Relaxed structures: Pb2Sn2S3Se

In Pb2Sn2S3Se, one Sn atom in 8 (next to 4 S and 2 Se) was replaced by Al or Ge. All runs used one cell of 32 atoms, in which the atoms and the lattice relaxed.

Al substituting for Sn (next to 4 S and 2 Se) in Pb2Sn2S3Se (Pm), 1 in 8, relaxed in PBEsol (VASP):
32
Lattice="4.7925 0 6.7776 -2.4107 8.2004 6.7879 -2.4107 -8.2004 6.7879" pbc="T T T"
Sn -1.166 -2.057 3.369
Pb 2.321 0 3.361
Sn -1.166 2.057 3.369
S -0.046 0 5.043
Pb 1.149 -2.07 6.778
Pb 1.149 2.07 6.778
Sn -2.436 -4.177 6.867
Sn -2.397 0 6.883
Sn -2.436 4.177 6.867
Al 4.552 0 7.072
S -1.427 -6.465 8.224
S -1.427 6.465 8.224
S 2.615 0 8.388
S -1.23 -2.097 8.493
S -1.23 2.097 8.493
Pb -0.05 -4.116 10.166
Sn -3.576 -2.029 10.18
Pb -0.111 0 10.169
Sn -3.576 2.029 10.18
Pb -0.05 4.116 10.166
S -2.407 -4.084 11.827
S -2.385 0 11.787
S -2.407 4.084 11.827
Se 1.227 -2.107 11.861
Se 1.227 2.107 11.861
Se 1.381 -6.399 12.076
Se 1.381 6.399 12.076
Pb -1.281 -2.023 13.581
Pb -1.281 2.023 13.581
S 0.068 -4.108 15.262
S 0.104 0 15.253
S 0.068 4.108 15.262

Ge substituting for Sn (next to 4 S and 2 Se) in Pb2Sn2S3Se (Pm), 1 in 8, relaxed in PBEsol (VASP):
32
Lattice="4.765 0 6.7521 -2.4153 8.2547 6.7754 -2.4153 -8.2547 6.7754" pbc="T T T"
Sn -1.159 -2.068 3.374
Pb 2.325 0 3.363
Sn -1.159 2.068 3.374
S -0.019 0 5.001
Pb 1.141 -2.072 6.778
Pb 1.141 2.072 6.778
Sn -2.448 -4.157 6.876
Sn -2.428 0 6.872
Sn -2.448 4.157 6.876
Ge 4.63 0 6.968
S -1.354 -6.275 8.403
S 2.589 0 8.352
S -1.354 6.275 8.403
S -1.296 -2.08 8.457
S -1.296 2.08 8.457
Pb -0.081 -4.174 10.144
Pb -0.108 0 10.141
Pb -0.081 4.174 10.144
Sn -3.579 -2.05 10.16
Sn -3.579 2.05 10.16
S -2.395 0 11.743
S -2.417 -4.14 11.769
S -2.417 4.14 11.769
Se 1.236 -6.253 11.914
Se 1.189 -2.086 11.857
Se 1.189 2.086 11.857
Se 1.236 6.253 11.914
Pb -1.301 -2.049 13.554
Pb -1.301 2.049 13.554
S 0.065 -4.123 15.191
S 0.065 0 15.193
S 0.065 4.123 15.191
